Relaxed structures: BaPdCuSi

The amount of Ag in BaPdCuSi was varied, by putting it in place of one Cu atom in cells of 32 and 16 atoms. In each cell the atoms and the lattice relaxed.

BaPdCuSi (R3m), relaxed in r2SCAN (VASP):
{"group": "R3m", "cell": {"a": 4.254, "c": 16.993}, "sites": [["Ba", "3a", 0, 0, 0.0001], ["Cu", "3a", 0, 0, 0.812], ["Pd", "3a", 0, 0, 0.1919], ["Si", "3a", 0, 0, 0.5019]]}

BaPdCuSi (R3m), relaxed in PBEsol (VASP):
{"group": "R3m", "cell": {"a": 4.22, "c": 16.765}, "sites": [["Ba", "3a", 0, 0, 0.0001], ["Cu", "3a", 0, 0, 0.8106], ["Pd", "3a", 0, 0, 0.1925], ["Si", "3a", 0, 0, 0.5027]]}

Ag substituting for Cu in BaPdCuSi (R3m), 12.5% Ag, relaxed in r2SCAN (VASP):
{"group": "R3m", "cell": {"a": 8.556, "c": 33.894}, "sites": [["Ag", "3a", 0, 0, 0.1012], ["Ba", "3a", 0, 0, 0.0007], ["Ba", "3a", 0, 0, 0.5003], ["Ba", "9b", 0.006, 0.503, 0.5009], ["Ba", "9b", 0.1667, 0.3335, 0.3327], ["Cu", "3a", 0, 0, 0.5938], ["Cu", "9b", 0.1671, 0.3342, 0.9273], ["Cu", "9b", 0.1674, 0.3347, 0.4267], ["Pd", "3a", 0, 0, 0.4047], ["Pd", "3a", 0, 0, 0.9052], ["Pd", "9b", 0.0036, 0.5018, 0.4033], ["Pd", "9b", 0.1667, 0.3334, 0.2373], ["Si", "3a", 0, 0, 0.2486], ["Si", "3a", 0, 0, 0.7498], ["Si", "9b", 0.0003, 0.5001, 0.249], ["Si", "9b", 0.1706, 0.3412, 0.0802]]}

Ag substituting for Cu in BaPdCuSi (R3m), 12.5% Ag, relaxed in PBEsol (VASP):
{"group": "R3m", "cell": {"a": 8.482, "c": 33.495}, "sites": [["Ag", "3a", 0, 0, 0.1017], ["Ba", "3a", 0, 0, 0.0006], ["Ba", "3a", 0, 0, 0.5003], ["Ba", "9b", 0.0064, 0.5032, 0.5009], ["Ba", "9b", 0.1668, 0.3336, 0.3327], ["Cu", "3a", 0, 0, 0.5944], ["Cu", "9b", 0.1671, 0.3341, 0.928], ["Cu", "9b", 0.1673, 0.3345, 0.4273], ["Pd", "3a", 0, 0, 0.4043], ["Pd", "3a", 0, 0, 0.9049], ["Pd", "9b", 0, 0.5, 0.9036], ["Pd", "9b", 0.0032, 0.5016, 0.403], ["Si", "3a", 0, 0, 0.2483], ["Si", "3a", 0, 0, 0.7496], ["Si", "9b", 0.0003, 0.5002, 0.2488], ["Si", "9b", 0.1699, 0.3399, 0.0799]]}

Ag substituting for Cu in BaPdCuSi (R3m), 25% Ag, relaxed in r2SCAN (VASP):
{"group": "R3m", "cell": {"a": 8.598, "c": 16.983}, "sites": [["Ag", "3a", 0, 0, 0.7989], ["Ba", "3a", 0, 0, 0.9978], ["Ba", "9b", 0.0054, 0.5027, 0.9996], ["Cu", "9b", 0.1676, 0.3353, 0.1468], ["Pd", "3a", 0, 0, 0.1884], ["Pd", "9b", 0.0042, 0.5021, 0.1935], ["Si", "3a", 0, 0, 0.5015], ["Si", "9b", 0.1704, 0.3408, 0.8391]]}

Ag substituting for Cu in BaPdCuSi (R3m), 25% Ag, relaxed in PBEsol (VASP):
{"group": "R3m", "cell": {"a": 8.515, "c": 16.78}, "sites": [["Ag", "3a", 0, 0, 0.7978], ["Ba", "3a", 0, 0, 0.998], ["Ba", "9b", 0.0059, 0.503, 0.9996], ["Cu", "9b", 0.1676, 0.3351, 0.1453], ["Pd", "3a", 0, 0, 0.1893], ["Pd", "9b", 0.0036, 0.5018, 0.1943], ["Si", "3a", 0, 0, 0.502], ["Si", "9b", 0.1698, 0.3396, 0.8397]]}
